Relaxed structures: CaNbSi2O7

One point defect at a time was put into CaNbSi2O7: O vacancy (site 2 of 4); Si vacancy; F interstitial. The perfect cell has 33 atoms. Its lattice was held, and the atoms relaxed.

CaNbSi2O7 (C2), relaxed in r2SCAN:
{"group": "C2", "cell": {"a": 6.797, "b": 8.607, "c": 4.631, "beta": 100.51}, "sites": [["Ca", "2a", 0, 0.001, 0], ["Nb", "2a", 0, 0.6133, 0], ["O", "2b", 0, 0.2265, 0.5], ["O", "4c", 0.1261, 0.796, 0.2807], ["O", "4c", 0.1867, 0.449, 0.2358], ["O", "4c", 0.2288, 0.6478, 0.7924], ["Si", "4c", 0.2129, 0.2876, 0.4181]]}

CaNbSi2O7 (C2), relaxed in PBEsol:
{"group": "C2", "cell": {"a": 6.787, "b": 8.596, "c": 4.639, "beta": 101.04}, "sites": [["Ca", "2a", 0, 0.0012, 0], ["Nb", "2a", 0, 0.6134, 0], ["O", "2b", 0, 0.2251, 0.5], ["O", "4c", 0.1231, 0.7954, 0.2792], ["O", "4c", 0.1848, 0.4506, 0.2358], ["O", "4c", 0.2309, 0.6476, 0.7951], ["Si", "4c", 0.2129, 0.2873, 0.4172]]}

A neutral O vacancy (site 2 of 4) in CaNbSi2O7 (C2), 33-atom cell, relaxed in r2SCAN:
32
Lattice="-5.9476 0 -4.5596 -4.248 -4.3036 4.5486 -4.248 4.3036 4.5486" pbc="T T T"
O -7.499 -1.707 -1.302
O -4.384 -0.396 -1.155
O -8.485 1.275 -0.917
Ca -6.733 0.04 -0.141
Nb -3.329 0.974 -0.006
O -5.082 1.24 0.933
O -8.524 -2.947 1.032
O -2.364 -0.468 1.026
O -9.262 -0.403 1.14
O -9.61 2.508 1.244
Si -2.327 -1.868 1.866
Si -5.706 2.43 1.887
Si -9.125 -1.775 2
O -3.858 -2.45 2.101
O -7.231 1.905 2.215
Si -5.456 -1.926 2.364
O -10.603 -2.337 2.454
Si -8.728 2.484 2.593
Si -12.14 -1.784 2.72
O -8.205 -1.681 3.321
O -4.887 2.46 3.288
O -5.141 -0.523 3.377
O -12.181 -0.381 3.504
O -5.905 -3.024 3.583
O -9.32 1.389 3.675
Ca -14.34 0.016 4.458
Nb -4.293 0.853 4.464
Nb -11.002 1.156 4.707
Ca -7.792 0.039 4.756
O -5.964 1.235 5.462
O -9.927 -0.479 5.651
O -6.968 -1.799 5.854

A neutral O vacancy (site 2 of 4) in CaNbSi2O7 (C2), 33-atom cell, relaxed in PBEsol:
32
Lattice="-5.9162 0 -4.5307 -4.264 -4.2979 4.57 -4.264 4.2979 4.57" pbc="T T T"
O -7.471 -1.726 -1.251
O -4.36 -0.385 -1.127
O -8.456 1.276 -0.856
Ca -6.708 0.04 -0.125
Nb -3.317 0.978 0.017
O -5.08 1.239 0.945
O -8.516 -2.95 1.07
O -2.371 -0.457 1.051
O -9.258 -0.392 1.19
O -9.626 2.511 1.29
Si -2.331 -1.878 1.873
Si -5.714 2.426 1.906
Si -9.11 -1.768 2.048
O -3.866 -2.471 2.108
O -7.237 1.89 2.252
Si -5.477 -1.934 2.371
O -10.59 -2.337 2.523
Si -8.733 2.483 2.64
Si -12.13 -1.775 2.795
O -4.883 2.473 3.308
O -8.179 -1.675 3.371
O -5.127 -0.522 3.383
O -5.91 -3.025 3.62
O -12.169 -0.36 3.581
O -9.333 1.392 3.736
Ca -14.338 0.013 4.524
Nb -4.31 0.851 4.475
Ca -7.825 0.04 4.817
Nb -11.017 1.146 4.757
O -5.989 1.224 5.472
O -9.973 -0.472 5.675
O -6.994 -1.793 5.892

A neutral Si vacancy in CaNbSi2O7 (C2), 33-atom cell, relaxed in r2SCAN:
32
Lattice="-5.9476 0 -4.5596 -4.248 -4.3036 4.5486 -4.248 4.3036 4.5486" pbc="T T T"
O -3.92 -0.497 -1.328
O -7.536 -1.63 -1.235
O -8.46 1.299 -0.959
Ca -0.012 0.004 0.006
Nb -3.373 0.893 -0.038
Ca -6.996 0.227 0.407
O -4.87 0.747 0.869
O -8.614 -2.987 0.967
O -2.204 -0.392 1.004
O -9.171 -0.371 1.171
O -9.476 2.521 1.219
O -6.313 -1.755 1.31
Si -2.277 -1.769 1.887
O -3.842 -2.271 1.991
Si -9.136 -1.781 1.953
O -10.638 -2.275 2.354
O -7.348 1.353 2.456
Si -12.174 -1.796 2.624
Si -5.304 -1.813 2.582
Si -8.601 2.375 2.567
O -8.266 -1.821 3.335
O -5.136 -0.436 3.439
O -12.211 -0.347 3.41
O -4.835 2.439 3.402
O -5.769 -2.981 3.58
O -9.473 1.503 3.645
Nb -4.351 1.075 4.395
Nb -11.139 0.988 4.568
Ca -7.848 0.082 4.67
O -10.164 -0.225 5.384
O -5.937 1.264 5.576
O -7.024 -1.801 5.777

A neutral Si vacancy in CaNbSi2O7 (C2), 33-atom cell, relaxed in PBEsol:
32
Lattice="-5.9162 0 -4.5307 -4.264 -4.2979 4.57 -4.264 4.2979 4.57" pbc="T T T"
O -3.889 -0.486 -1.316
O -7.517 -1.629 -1.19
O -8.434 1.29 -0.903
Nb -3.36 0.898 -0.027
Ca -6.997 0.238 0.482
O -4.868 0.723 0.872
O -8.618 -2.988 1.001
O -2.194 -0.385 1.007
O -9.163 -0.355 1.209
O -6.338 -1.752 1.342
O -9.474 2.511 1.262
Si -2.278 -1.771 1.889
O -3.85 -2.284 1.981
Si -9.131 -1.772 1.992
O -10.635 -2.262 2.411
O -7.346 1.333 2.525
Si -5.305 -1.818 2.604
Si -8.596 2.367 2.618
Si -12.178 -1.792 2.692
O -8.255 -1.812 3.38
O -4.831 2.438 3.416
O -5.114 -0.432 3.454
O -12.223 -0.332 3.477
O -5.769 -2.981 3.618
O -9.49 1.512 3.703
Nb -4.359 1.068 4.423
Nb -11.158 0.998 4.621
Ca -4.278 4.284 4.573
Ca -7.885 0.085 4.72
O -10.16 -0.211 5.429
O -5.954 1.25 5.592
O -7.06 -1.8 5.808

A neutral F interstitial in CaNbSi2O7 (C2), 33-atom cell, relaxed in r2SCAN:
34
Lattice="-5.9476 0 -4.5596 -4.248 -4.3036 4.5486 -4.248 4.3036 4.5486" pbc="T T T"
Ca -6.061 -0.029 -4.283
F -5.846 -0.476 -1.769
O -7.76 -1.884 -1.104
O -3.732 -0.511 -0.997
O -8.517 1.266 -1.025
Nb -3.333 0.996 0.048
Ca -6.981 0.055 0.147
O -5.147 1.249 0.959
O -8.593 -3.07 1.109
O -9.158 -0.428 1.105
O -9.404 2.368 1.152
O -2.278 -0.353 1.254
O -6.334 -1.752 1.354
Si -5.791 2.412 1.935
O -3.932 -2.334 1.997
Si -9.129 -1.793 1.991
Si -2.376 -1.817 1.952
O -10.667 -2.191 2.335
O -7.289 1.8 2.283
Si -5.354 -1.814 2.634
Si -12.199 -1.762 2.669
Si -8.792 2.601 2.672
O -4.933 2.524 3.316
O -8.273 -1.73 3.367
O -5.211 -0.403 3.442
O -12.217 -0.404 3.558
O -5.791 -2.943 3.714
O -9.448 1.445 3.676
Nb -4.252 0.976 4.54
Ca -7.767 0.153 4.628
Nb -11.159 0.978 4.611
O -5.961 1.319 5.551
O -10.113 -0.472 5.654
O -7.07 -1.674 5.841

A neutral F interstitial in CaNbSi2O7 (C2), 33-atom cell, relaxed in PBEsol:
34
Lattice="-5.9162 0 -4.5307 -4.264 -4.2979 4.57 -4.264 4.2979 4.57" pbc="T T T"
Ca -6.053 -0.025 -4.22
F -5.847 -0.475 -1.743
O -7.74 -1.888 -1.056
O -3.715 -0.507 -0.982
O -8.486 1.255 -0.979
Nb -3.333 1.011 0.073
Ca -6.974 0.049 0.183
O -5.139 1.248 0.974
O -8.588 -3.077 1.145
O -9.14 -0.417 1.134
O -9.406 2.37 1.19
O -2.302 -0.345 1.267
O -6.347 -1.76 1.38
O -3.941 -2.366 2.015
Si -9.114 -1.789 2.026
Si -2.384 -1.822 1.959
Si -5.791 2.412 1.964
O -7.289 1.786 2.307
O -10.659 -2.198 2.364
Si -12.189 -1.764 2.731
Si -5.357 -1.819 2.664
Si -8.79 2.599 2.719
O -4.927 2.531 3.349
O -8.261 -1.713 3.412
O -5.185 -0.396 3.45
O -12.185 -0.401 3.629
O -9.453 1.438 3.722
O -5.811 -2.936 3.762
Nb -4.265 0.981 4.557
Ca -7.803 0.158 4.691
Nb -11.165 0.976 4.668
O -5.98 1.309 5.574
O -10.125 -0.458 5.702
O -7.11 -1.653 5.879
